Computed properties of Cs2TaBr2I4 (C2/m)

The starting structure is a calculated one, made by putting other elements into a structure from the Materials Project or the Crystallography Open Database and relaxing it with the learned potential PET-OMat.

Method
We optimised the atoms and lattice with plane-wave PBEsol in our DFT code, keeping the symmetry. We then ran the hybrid HSE06 (our DFT code) on the result. For comparison we relaxed it with the machine-learned potential SevenNet-l3i5.

Computing times, on virtual CPUs of a shared AMD EPYC server
Method | k-points | One run
PBEsol (our DFT code) | 5×5×6 | 1.7 min on 1 CPU
r2SCAN (VASP) | 5×5×6 | not given
HSE06 (our DFT code) | 5×5×6 | 78 s on 8 CPUs
SevenNet-l3i5 | n/a | under 1 s on 1 CPU
One run is the wall time to compute the 9-atom cell from scratch, at fixed geometry with those k-points, plus any analysis of its bands, orbitals and charges, which differs between methods.

The relaxed crystal lies within 0.1 Å of the higher symmetry I4/mmm. In a test of crystals so near a higher symmetry, about one in twenty had stopped over 1 meV per atom short of its minimum. The formation energy's elemental references include the Br2 molecule and the I2 molecule. HSE06 tends to make a metal's bands too wide and its moments too large, so a GGA is often nearer to measurement. The density of states is a broadened average over interpolated bands, and can be 20% or more from the value at the Fermi level itself.

Structure
data_Cs2TaBr2I4
_symmetry_space_group_name_H-M 'C2/m'
_symmetry_Int_Tables_number 12
_cell_length_a 10.909
_cell_length_b 11.297
_cell_length_c 7.851
_cell_angle_alpha 90
_cell_angle_beta 133.99
_cell_angle_gamma 90
loop_
_atom_site_label
_atom_site_fract_x
_atom_site_fract_y
_atom_site_fract_z
Br1 0.2696 0 0.504
I1 0 0.2539 0.5
I2 0.2516 0 0.0079
Cs1 0 0.2519 0
Ta1 0 0.5 0.5

Stability
At 0 K, PBEsol finds a vibration that is very soft or unstable.

Properties
Property | PBEsol | HSE06 | SevenNet-l3i5
Formation energy (eV/atom) | −1.262 | n/a | −1.217
Volume per atom (Å³) | 38.67 | n/a | 43.74
Bulk modulus (GPa) | n/a | n/a | 8
Density of states at E_F (states/eV per atom) | 0.94 | 0.37 | n/a
Highest phonon at Γ (cm⁻¹) | 206 | n/a | 183

It has no band gap in PBEsol, and the states at the Fermi level are mainly Ta d. It has none in HSE06 either.